Relaxed structures: Co23B6

In Co23B6, one Co atom in 23 (next to 3 B) was replaced by Si, As or Sb. All runs used one cell of 29 atoms, in which the atoms and the lattice relaxed.

Si substituting for Co (next to 3 B) in Co23B6 (Fm-3m), 1 in 23, spin-polarized, relaxed in r2SCAN:
{"group": "R3m", "cell": {"a": 7.345, "c": 17.929}, "sites": [["B", "9b", 0.0323, 0.5162, 0.2414], ["B", "9b", 0.179, 0.358, 0.0931], ["Co", "3a", 0, 0, 0.0002], ["Co", "3a", 0, 0, 0.2485], ["Co", "3a", 0, 0, 0.62], ["Co", "3a", 0, 0, 0.75], ["Co", "9b", 0.0214, 0.5107, 0.1259], ["Co", "9b", 0.1075, 0.5537, 0.5525], ["Co", "9b", 0.1742, 0.3484, 0.2079], ["Co", "9b", 0.2192, 0.4384, 0.7809], ["Co", "18c", 0.0011, 0.3411, 0.9997], ["Si", "3a", 0, 0, 0.3782]]}

Si substituting for Co (next to 3 B) in Co23B6 (Fm-3m), 1 in 23, spin-polarized, relaxed in PBEsol:
{"group": "R3m", "cell": {"a": 7.268, "c": 17.799}, "sites": [["B", "9b", 0.0364, 0.5182, 0.24], ["B", "9b", 0.1784, 0.3568, 0.0935], ["Co", "3a", 0, 0, 0.0011], ["Co", "3a", 0, 0, 0.2523], ["Co", "3a", 0, 0, 0.62], ["Co", "3a", 0, 0, 0.75], ["Co", "9b", 0.0234, 0.5117, 0.1252], ["Co", "9b", 0.1095, 0.5548, 0.5543], ["Co", "9b", 0.173, 0.3461, 0.2072], ["Co", "9b", 0.2197, 0.4394, 0.78], ["Co", "18c", 0.0038, 0.3336, 0.3329], ["Si", "3a", 0, 0, 0.378]]}

As substituting for Co (next to 3 B) in Co23B6 (Fm-3m), 1 in 23, spin-polarized, relaxed in r2SCAN:
{"group": "R3m", "cell": {"a": 7.399, "c": 17.942}, "sites": [["As", "3a", 0, 0, 0.374], ["B", "9b", 0.0338, 0.5169, 0.2404], ["B", "9b", 0.1734, 0.3469, 0.093], ["Co", "3a", 0, 0, 0.0031], ["Co", "3a", 0, 0, 0.2424], ["Co", "3a", 0, 0, 0.6199], ["Co", "3a", 0, 0, 0.75], ["Co", "9b", 0.0176, 0.5088, 0.1255], ["Co", "9b", 0.1087, 0.5543, 0.5538], ["Co", "9b", 0.1758, 0.3517, 0.2074], ["Co", "9b", 0.2188, 0.4376, 0.7833], ["Co", "18c", 0.0074, 0.339, 0.3334]]}

As substituting for Co (next to 3 B) in Co23B6 (Fm-3m), 1 in 23, spin-polarized, relaxed in PBEsol:
{"group": "R3m", "cell": {"a": 7.331, "c": 17.73}, "sites": [["As", "3a", 0, 0, 0.3737], ["B", "9b", 0.0365, 0.5182, 0.2395], ["B", "9b", 0.1744, 0.3488, 0.094], ["Co", "3a", 0, 0, 0.0028], ["Co", "3a", 0, 0, 0.2446], ["Co", "3a", 0, 0, 0.6213], ["Co", "3a", 0, 0, 0.752], ["Co", "9b", 0.0237, 0.5119, 0.1248], ["Co", "9b", 0.1106, 0.2211, 0.8878], ["Co", "9b", 0.1753, 0.3507, 0.2076], ["Co", "9b", 0.22, 0.44, 0.782], ["Co", "18c", 0.0009, 0.3292, 0.6664]]}

Sb substituting for Co (next to 3 B) in Co23B6 (Fm-3m), 1 in 23, spin-polarized, relaxed in r2SCAN:
{"group": "R3m", "cell": {"a": 7.459, "c": 18.033}, "sites": [["B", "9b", 0.0358, 0.5179, 0.2395], ["B", "9b", 0.1693, 0.3387, 0.0932], ["Co", "3a", 0, 0, 0.0067], ["Co", "3a", 0, 0, 0.232], ["Co", "3a", 0, 0, 0.6201], ["Co", "3a", 0, 0, 0.7496], ["Co", "9b", 0.0119, 0.5059, 0.1259], ["Co", "9b", 0.1108, 0.5554, 0.5554], ["Co", "9b", 0.1776, 0.3552, 0.2069], ["Co", "9b", 0.2175, 0.4349, 0.7853], ["Co", "18c", 0.0039, 0.3257, 0.6672], ["Sb", "3a", 0, 0, 0.3697]]}

Sb substituting for Co (next to 3 B) in Co23B6 (Fm-3m), 1 in 23, spin-polarized, relaxed in PBEsol:
{"group": "R3m", "cell": {"a": 7.384, "c": 17.831}, "sites": [["B", "9b", 0.0368, 0.5184, 0.24], ["B", "9b", 0.1729, 0.3457, 0.0954], ["Co", "3a", 0, 0, 0.0038], ["Co", "3a", 0, 0, 0.2282], ["Co", "3a", 0, 0, 0.6224], ["Co", "3a", 0, 0, 0.7528], ["Co", "9b", 0.0194, 0.5097, 0.1261], ["Co", "9b", 0.1105, 0.221, 0.889], ["Co", "9b", 0.1775, 0.3551, 0.2079], ["Co", "9b", 0.2189, 0.4377, 0.7823], ["Co", "18c", 0.0041, 0.3429, 0.3344], ["Sb", "3a", 0, 0, 0.3642]]}
